Relaxed structures: Bi2ScAlO6

Biaxial strain was applied to Bi2ScAlO6 in the (0001) plane. Positive strain is tensile. The atoms and the rest of the lattice relaxed, so that the only stress is the imposed one.

Bi2ScAlO6 (R3), relaxed in r2SCAN+D3(BJ) (our DFT code):
{"group": "R3", "cell": {"a": 5.541, "c": 13.805}, "sites": [["Al", "3a", 0, 0, 0.7199], ["Bi", "3a", 0, 0, 0.0027], ["Bi", "3a", 0, 0, 0.5014], ["O", "9b", 0.1077, 0.7725, 0.7872], ["O", "9b", 0.1196, 0.3643, 0.2942], ["Sc", "3a", 0, 0, 0.2245]]}

Bi2ScAlO6 (R3), -0.75% biaxial strain in the (0001) plane, relaxed in r2SCAN (our DFT code):
{"group": "R3", "cell": {"a": 5.521, "c": 13.965}, "sites": [["Al", "3a", 0, 0, 0.7195], ["Bi", "3a", 0, 0, 0.0041], ["Bi", "3a", 0, 0, 0.5026], ["O", "9b", 0.1091, 0.7739, 0.7867], ["O", "9b", 0.1212, 0.3634, 0.2941], ["Sc", "3a", 0, 0, 0.2241]]}

Bi2ScAlO6 (R3), -0.75% biaxial strain in the (0001) plane, relaxed in PBEsol (our DFT code):
{"group": "R3", "cell": {"a": 5.498, "c": 13.878}, "sites": [["Al", "3a", 0, 0, 0.7194], ["Bi", "3a", 0, 0, 0.0011], ["Bi", "3a", 0, 0, 0.4993], ["O", "9b", 0.1029, 0.7682, 0.7881], ["O", "9b", 0.1151, 0.3621, 0.295], ["Sc", "3a", 0, 0, 0.2238]]}

Bi2ScAlO6 (R3), -0.75% biaxial strain in the (0001) plane, relaxed in LDA (VASP):
{"group": "R3", "cell": {"a": 5.458, "c": 13.708}, "sites": [["Al", "3a", 0, 0, 0.2804], ["Bi", "3a", 0, 0, 0.001], ["Bi", "3a", 0, 0, 0.5028], ["O", "9b", 0.0008, 0.5656, 0.5446], ["O", "9b", 0.0293, 0.4479, 0.0376], ["Sc", "3a", 0, 0, 0.7762]]}

Bi2ScAlO6 (R3), -0.75% biaxial strain in the (0001) plane, relaxed in r2SCAN+D3(BJ) (our DFT code):
{"group": "R3", "cell": {"a": 5.5, "c": 13.866}, "sites": [["Al", "3a", 0, 0, 0.7195], ["Bi", "3a", 0, 0, 0.0024], ["Bi", "3a", 0, 0, 0.5009], ["O", "9b", 0.1069, 0.7722, 0.7873], ["O", "9b", 0.1192, 0.3634, 0.2947], ["Sc", "3a", 0, 0, 0.224]]}

Bi2ScAlO6 (R3), +0.75% biaxial strain in the (0001) plane, relaxed in r2SCAN (our DFT code):
{"group": "R3", "cell": {"a": 5.604, "c": 13.873}, "sites": [["Al", "3a", 0, 0, 0.7201], ["Bi", "3a", 0, 0, 0.0052], ["Bi", "3a", 0, 0, 0.504], ["O", "9b", 0.1122, 0.776, 0.7862], ["O", "9b", 0.1236, 0.3649, 0.2932], ["Sc", "3a", 0, 0, 0.2251]]}

Bi2ScAlO6 (R3), +0.75% biaxial strain in the (0001) plane, relaxed in PBEsol (our DFT code):
{"group": "R3", "cell": {"a": 5.581, "c": 13.74}, "sites": [["Al", "3a", 0, 0, 0.7201], ["Bi", "3a", 0, 0, 0.0013], ["Bi", "3a", 0, 0, 0.5], ["O", "9b", 0.1032, 0.7677, 0.788], ["O", "9b", 0.1149, 0.3638, 0.2943], ["Sc", "3a", 0, 0, 0.2247]]}

Bi2ScAlO6 (R3), +0.75% biaxial strain in the (0001) plane, relaxed in LDA (VASP):
{"group": "R3", "cell": {"a": 5.54, "c": 13.55}, "sites": [["Al", "3a", 0, 0, 0.2796], ["Bi", "3a", 0, 0, 0.0013], ["Bi", "3a", 0, 0, 0.5024], ["O", "9b", 0.0015, 0.5669, 0.5445], ["O", "9b", 0.0311, 0.4468, 0.0383], ["Sc", "3a", 0, 0, 0.7753]]}

Bi2ScAlO6 (R3), +0.75% biaxial strain in the (0001) plane, relaxed in r2SCAN+D3(BJ) (our DFT code):
{"group": "R3", "cell": {"a": 5.583, "c": 13.755}, "sites": [["Al", "3a", 0, 0, 0.7202], ["Bi", "3a", 0, 0, 0.0031], ["Bi", "3a", 0, 0, 0.502], ["O", "9b", 0.1088, 0.7731, 0.787], ["O", "9b", 0.1204, 0.3651, 0.2938], ["Sc", "3a", 0, 0, 0.225]]}

Bi2ScAlO6 (R3), +1.5% biaxial strain in the (0001) plane, relaxed in r2SCAN (our DFT code):
{"group": "R3", "cell": {"a": 5.646, "c": 13.843}, "sites": [["Al", "3a", 0, 0, 0.7204], ["Bi", "3a", 0, 0, 0.006], ["Bi", "3a", 0, 0, 0.505], ["O", "9b", 0.1149, 0.778, 0.7859], ["O", "9b", 0.1259, 0.3656, 0.2927], ["Sc", "3a", 0, 0, 0.2256]]}

Bi2ScAlO6 (R3), +1.5% biaxial strain in the (0001) plane, relaxed in PBEsol (our DFT code):
{"group": "R3", "cell": {"a": 5.623, "c": 13.68}, "sites": [["Al", "3a", 0, 0, 0.2796], ["Bi", "3a", 0, 0, 0.4996], ["Bi", "3a", 0, 0, 0.9985], ["O", "9b", 0.0028, 0.5656, 0.5454], ["O", "9b", 0.0313, 0.4485, 0.0394], ["Sc", "3a", 0, 0, 0.7749]]}

Bi2ScAlO6 (R3), +1.5% biaxial strain in the (0001) plane, relaxed in LDA (VASP):
{"group": "R3", "cell": {"a": 5.581, "c": 13.478}, "sites": [["Al", "3a", 0, 0, 0.2793], ["Bi", "3a", 0, 0, 0.0013], ["Bi", "3a", 0, 0, 0.5022], ["O", "9b", 0.002, 0.5673, 0.5445], ["O", "9b", 0.0319, 0.4466, 0.0387], ["Sc", "3a", 0, 0, 0.7749]]}

Bi2ScAlO6 (R3), +1.5% biaxial strain in the (0001) plane, relaxed in r2SCAN+D3(BJ) (our DFT code):
{"group": "R3", "cell": {"a": 5.624, "c": 13.711}, "sites": [["Al", "3a", 0, 0, 0.2795], ["Bi", "3a", 0, 0, 0.4973], ["Bi", "3a", 0, 0, 0.9963], ["O", "9b", 0.003, 0.5593, 0.5465], ["O", "9b", 0.0325, 0.455, 0.04], ["Sc", "3a", 0, 0, 0.7745]]}

Bi2ScAlO6 (R3), +1.5% biaxial strain in the (0001) plane, other dimensions held, relaxed in r2SCAN (our DFT code):
{"group": "R3", "cell": {"a": 5.646, "c": 13.916}, "sites": [["Al", "3a", 0, 0, 0.7203], ["Bi", "3a", 0, 0, 0.0069], ["Bi", "3a", 0, 0, 0.5058], ["O", "9b", 0.1166, 0.7797, 0.7856], ["O", "9b", 0.1277, 0.3653, 0.2925], ["Sc", "3a", 0, 0, 0.2255]]}

Bi2ScAlO6 (R3), +1.5% biaxial strain in the (0001) plane, other dimensions held, relaxed in PBEsol (our DFT code):
{"group": "R3", "cell": {"a": 5.623, "c": 13.807}, "sites": [["Al", "3a", 0, 0, 0.7202], ["Bi", "3a", 0, 0, 0.0031], ["Bi", "3a", 0, 0, 0.5018], ["O", "9b", 0.1055, 0.7691, 0.7873], ["O", "9b", 0.1168, 0.3643, 0.2936], ["Sc", "3a", 0, 0, 0.2251]]}

Bi2ScAlO6 (R3), +1.5% biaxial strain in the (0001) plane, other dimensions held, relaxed in LDA (VASP):
{"group": "R3", "cell": {"a": 5.581, "c": 13.629}, "sites": [["Al", "3a", 0, 0, 0.2796], ["Bi", "3a", 0, 0, 0.5005], ["Bi", "3a", 0, 0, 0.9994], ["O", "9b", 0.0024, 0.5662, 0.5452], ["O", "9b", 0.0315, 0.4481, 0.039], ["Sc", "3a", 0, 0, 0.775]]}

Bi2ScAlO6 (R3), +1.5% biaxial strain in the (0001) plane, other dimensions held, relaxed in r2SCAN+D3(BJ) (our DFT code):
{"group": "R3", "cell": {"a": 5.624, "c": 13.809}, "sites": [["Al", "3a", 0, 0, 0.7203], ["Bi", "3a", 0, 0, 0.005], ["Bi", "3a", 0, 0, 0.5039], ["O", "9b", 0.1124, 0.7759, 0.7863], ["O", "9b", 0.1237, 0.3654, 0.2931], ["Sc", "3a", 0, 0, 0.2254]]}
